TlRbLi2TeSe (P4mm)

TlRbLi2TeSe was derived from CsRbLi2Te2 (P4mm) by replacing Cs by Tl, then making a 1 + 1 superlattice of Te and Se (100) planes (on the ordered crystal's own axes).

Method
PBEsol: plane-wave DFT (VASP), gave the structure
HSE06: hybrid DFT (VASP), at the PBEsol geometry
MACE-MPA-0: machine-learned potential, relaxed for itself

Computing times, on virtual CPUs of a shared AMD EPYC server
Method | k-points | One run
PBEsol (VASP) | 6×6×4 | not given
r2SCAN-L (VASP) | 6×6×4 | not given
r2SCAN (GPAW) | 6×6×4 | 2.7 min on 2 CPUs
CAM-B3LYP (VASP) | 3×3×2 | not given
HSE06 (VASP) | 3×3×2 | not given
MACE-MPA-0 | n/a | under 1 s on 1 CPU
One run is the wall time to compute the 6-atom cell from scratch, at fixed geometry with those k-points, plus any analysis of its bands, orbitals and charges, which differs between methods.

Spin-orbit coupling is left out of the properties listed below, though the crystal holds Te and Tl.

Structure
data_TlRbLi2TeSe
_symmetry_space_group_name_H-M 'P4mm'
_symmetry_Int_Tables_number 99
_cell_length_a 4.5
_cell_length_b 4.5
_cell_length_c 8.063
_cell_angle_alpha 90
_cell_angle_beta 90
_cell_angle_gamma 90
loop_
_atom_site_label
_atom_site_fract_x
_atom_site_fract_y
_atom_site_fract_z
Li1 0 0.5 0.6504
Rb1 0.5 0.5 0.3111
Se1 0 0 0.4933
Te1 0.5 0.5 0.8614
Tl1 0 0 0.9867

Properties
Property | Method and value
Band gap (eV) | PBEsol gives 1.34, HSE06 gives 1.93
Formation energy (eV/atom) | PBEsol gives −0.915, MACE-MPA-0 gives −0.949
Volume per atom (Å³) | PBEsol gives 27.22, MACE-MPA-0 gives 29.44
Bulk modulus (GPa) | MACE-MPA-0 gives 14
Harmonic-mean electron mass (m_e) | PBEsol gives 0.484

In PBEsol the gap is indirect; the valence edge is mainly Te p, Se p and Tl s; the conduction edge is mainly Tl p. CAM-B3LYP typically makes a semiconductor's gap 2.5 eV too wide. The hybrid CAM-B3LYP in the program VASP disagrees on the band gap, giving 4.26 eV.

Stability
At 0 K, MACE-MPA-0 finds no imaginary vibration in a supercell of 48 atoms.